Relaxed structures: MnCoPd2

Films of MnCoPd2 with (110) faces were cut to different thicknesses. Each has the bulk's composition, and bare surfaces. Indices refer to the conventional cell of the ordered crystal (Pmmm). On the tetragonal axes of the simpler crystal in which Mn and Co aren't told apart, (110) is of the type {101}. The in-plane lattice was held at the bulk's, and all atoms relaxed.

MnCoPd2 (Pmmm), spin-polarized, relaxed in PBE (VASP):
{"group": "Pmmm", "cell": {"a": 2.771, "b": 3.722, "c": 5.465}, "sites": [["Co", "1c", 0, 0, 0.5], ["Mn", "1a", 0, 0, 0], ["Pd", "2t", 0.5, 0.5, 0.2559]]}

The (110) surface of MnCoPd2 (Pmmm), 4.4 Å film, spin-polarized, relaxed in PBE (VASP):
8
Lattice="5.4655 0 0 0 4.6398 0 0 0 15.222" pbc="T T F"
Pd 1.378 0.725 6.451
Pd 4.088 0.725 6.451
Mn 0 3.06 6.518
Co 2.733 2.955 6.706
Co 2.733 1.356 8.516
Mn 0 1.251 8.704
Pd 1.378 3.586 8.771
Pd 4.088 3.586 8.771

The (110) surface of MnCoPd2 (Pmmm), 6.7 Å film, spin-polarized, relaxed in PBE (VASP):
12
Lattice="5.4655 0 0 0 4.6398 0 0 0 17.4439" pbc="T T F"
Mn 0 3.01 6.402
Pd 1.389 0.695 6.521
Pd 4.077 0.695 6.521
Co 2.733 2.908 6.674
Mn 0 1.328 8.722
Co 2.733 1.328 8.722
Pd 1.372 3.648 8.722
Pd 4.093 3.648 8.722
Co 2.733 4.387 10.77
Pd 1.389 1.96 10.923
Pd 4.077 1.96 10.923
Mn 0 4.285 11.042

The (110) surface of MnCoPd2 (Pmmm), 8.9 Å film, spin-polarized, relaxed in PBE (VASP):
16
Lattice="5.4655 0 0 0 4.6398 0 0 0 19.6659" pbc="T T F"
Mn 0 3.124 6.441
Pd 1.385 0.773 6.465
Pd 4.081 0.773 6.465
Co 2.733 3.009 6.701
Mn 0 1.408 8.635
Co 2.733 1.472 8.572
Pd 1.392 3.769 8.8
Pd 4.074 3.769 8.8
Pd 1.392 1.87 10.866
Pd 4.074 1.87 10.866
Mn 0 4.231 11.031
Co 2.733 4.167 11.094
Co 2.733 2.63 12.965
Pd 1.385 0.226 13.2
Pd 4.081 0.226 13.2
Mn 0 2.515 13.225
